Relaxed structures: TiS

Films of TiS with (11-20) faces were cut to different thicknesses. Each has the bulk's composition, and bare surfaces. The in-plane lattice was held at the bulk's, and all atoms relaxed.

The (11-20) surface of TiS (P63/mmc), 4.8 Å film, relaxed in r2SCAN:
12
Lattice="6.4155 0 0 0 5.6594 0 0 0 16.2071" pbc="T T F"
S 4.812 1.046 6.321
S 1.604 4.614 6.321
Ti 0 2.83 6.79
Ti 3.208 2.83 6.79
Ti 0 0 8.104
Ti 3.208 0 8.104
S 1.604 1.768 8.104
S 4.812 3.891 8.104
Ti 0 2.83 9.417
Ti 3.208 2.83 9.417
S 4.812 1.046 9.887
S 1.604 4.614 9.887

The (11-20) surface of TiS (P63/mmc), 4.8 Å film, relaxed in PBEsol:
12
Lattice="6.4069 0 0 0 5.5549 0 0 0 16.2071" pbc="T T F"
S 4.805 0.999 6.363
S 1.602 4.556 6.363
Ti 0 2.777 6.779
Ti 3.203 2.777 6.779
Ti 0 0 8.104
Ti 3.203 0 8.104
S 1.602 1.768 8.104
S 4.805 3.786 8.104
Ti 0 2.777 9.428
Ti 3.203 2.777 9.428
S 4.805 0.999 9.844
S 1.602 4.556 9.844

The (11-20) surface of TiS (P63/mmc), 8.0 Å film, relaxed in r2SCAN:
20
Lattice="6.4155 0 0 0 5.6594 0 0 0 19.4142" pbc="T T F"
S 4.812 1.08 6.281
S 1.604 4.58 6.281
Ti 0 2.83 6.819
Ti 3.208 2.83 6.819
Ti 0 0 8.014
Ti 3.208 0 8.014
S 1.604 1.812 8.11
S 4.812 3.847 8.11
S 4.812 0.933 9.707
Ti 0 2.83 9.707
Ti 3.208 2.83 9.707
S 1.604 4.727 9.707
S 1.604 1.812 11.304
S 4.812 3.847 11.304
Ti 0 0 11.4
Ti 3.208 0 11.4
Ti 0 2.83 12.595
Ti 3.208 2.83 12.595
S 4.812 1.08 13.134
S 1.604 4.58 13.134

The (11-20) surface of TiS (P63/mmc), 8.0 Å film, relaxed in PBEsol:
20
Lattice="6.4069 0 0 0 5.5549 0 0 0 19.4142" pbc="T T F"
S 4.805 1.031 6.355
S 1.602 4.524 6.355
Ti 0 2.777 6.832
Ti 3.203 2.777 6.832
Ti 0 0 8.063
Ti 3.203 0 8.063
S 1.602 1.795 8.137
S 4.805 3.759 8.137
S 4.805 0.911 9.707
Ti 0 2.777 9.707
Ti 3.203 2.777 9.707
S 1.602 4.644 9.707
S 1.602 1.795 11.277
S 4.805 3.759 11.277
Ti 0 0 11.351
Ti 3.203 0 11.351
Ti 0 2.777 12.582
Ti 3.203 2.777 12.582
S 4.805 1.031 13.059
S 1.602 4.524 13.059

The (11-20) surface of TiS (P63/mmc), 11.2 Å film, relaxed in r2SCAN:
28
Lattice="6.4155 0 0 0 5.6594 0 0 0 22.6213" pbc="T T F"
S 4.812 1.073 6.233
S 1.604 4.587 6.233
Ti 0 2.83 6.767
Ti 3.208 2.83 6.767
Ti 0 0 7.98
Ti 3.208 0 7.98
S 1.604 1.82 8.066
S 4.812 3.839 8.066
Ti 0 2.83 9.635
Ti 3.208 2.83 9.635
S 4.812 0.936 9.653
S 1.604 4.723 9.653
Ti 0 0 11.311
Ti 3.208 0 11.311
S 1.604 1.878 11.311
S 4.812 3.781 11.311
S 4.812 0.936 12.968
Ti 0 2.83 12.987
Ti 3.208 2.83 12.987
S 1.604 4.723 12.968
Ti 0 0 14.641
Ti 3.208 0 14.641
S 1.604 1.82 14.556
S 4.812 3.839 14.556
Ti 0 2.83 15.855
Ti 3.208 2.83 15.855
S 4.812 1.073 16.389
S 1.604 4.587 16.389

The (11-20) surface of TiS (P63/mmc), 11.2 Å film, relaxed in PBEsol:
28
Lattice="6.4069 0 0 0 5.5549 0 0 0 22.6213" pbc="T T F"
S 4.805 1.023 6.341
S 1.602 4.532 6.341
Ti 0 2.777 6.801
Ti 3.203 2.777 6.801
Ti 0 0 8.046
Ti 3.203 0 8.046
S 1.602 1.812 8.12
S 4.805 3.743 8.12
S 4.805 0.916 9.683
Ti 0 2.777 9.693
Ti 3.203 2.777 9.693
S 1.602 4.639 9.683
Ti 0 0 11.311
Ti 3.203 0 11.311
S 1.602 1.846 11.311
S 4.805 3.709 11.311
S 4.805 0.916 12.938
Ti 0 2.777 12.928
Ti 3.203 2.777 12.928
S 1.602 4.639 12.938
S 1.602 1.812 14.501
S 4.805 3.743 14.501
Ti 0 0 14.576
Ti 3.203 0 14.576
Ti 0 2.777 15.82
Ti 3.203 2.777 15.82
S 4.805 1.023 16.28
S 1.602 4.532 16.28

The (11-20) surface of TiS (P63/mmc), 14.4 Å film, relaxed in r2SCAN:
36
Lattice="6.4155 0 0 0 5.6594 0 0 0 25.8284" pbc="T T F"
S 4.812 1.074 6.208
S 1.604 4.586 6.208
Ti 0 2.83 6.747
Ti 3.208 2.83 6.747
Ti 0 0 7.953
Ti 3.208 0 7.953
S 1.604 1.822 8.044
S 4.812 3.837 8.044
S 4.812 0.936 9.62
Ti 0 2.83 9.628
Ti 3.208 2.83 9.628
S 1.604 4.723 9.62
Ti 0 0 11.278
Ti 3.208 0 11.278
S 1.604 1.881 11.277
S 4.812 3.779 11.277
S 4.812 0.948 12.914
Ti 0 2.83 12.914
Ti 3.208 2.83 12.914
S 1.604 4.711 12.914
Ti 0 0 14.551
Ti 3.208 0 14.551
S 1.604 1.881 14.551
S 4.812 3.779 14.551
S 4.812 0.936 16.208
Ti 0 2.83 16.201
Ti 3.208 2.83 16.201
S 1.604 4.723 16.208
S 1.604 1.822 17.784
S 4.812 3.837 17.784
Ti 0 0 17.875
Ti 3.208 0 17.875
Ti 0 2.83 19.082
Ti 3.208 2.83 19.082
S 4.812 1.074 19.62
S 1.604 4.586 19.62

The (11-20) surface of TiS (P63/mmc), 14.4 Å film, relaxed in PBEsol:
36
Lattice="6.4069 0 0 0 5.5549 0 0 0 25.8284" pbc="T T F"
S 4.805 1.025 6.348
S 1.602 4.529 6.348
Ti 0 2.777 6.818
Ti 3.203 2.777 6.818
Ti 0 0 8.054
Ti 3.203 0 8.054
S 1.602 1.81 8.131
S 4.805 3.745 8.131
S 4.805 0.918 9.681
Ti 0 2.777 9.712
Ti 3.203 2.777 9.712
S 1.602 4.637 9.681
Ti 0 0 11.298
Ti 3.203 0 11.298
S 1.602 1.847 11.31
S 4.805 3.708 11.31
S 4.805 0.928 12.914
Ti 0 2.777 12.914
Ti 3.203 2.777 12.914
S 1.602 4.627 12.914
Ti 0 0 14.53
Ti 3.203 0 14.53
S 1.602 1.847 14.518
S 4.805 3.708 14.518
S 4.805 0.918 16.147
Ti 0 2.777 16.117
Ti 3.203 2.777 16.117
S 1.602 4.637 16.147
S 1.602 1.81 17.697
S 4.805 3.745 17.697
Ti 0 0 17.774
Ti 3.203 0 17.774
Ti 0 2.777 19.011
Ti 3.203 2.777 19.011
S 4.805 1.025 19.48
S 1.602 4.529 19.48
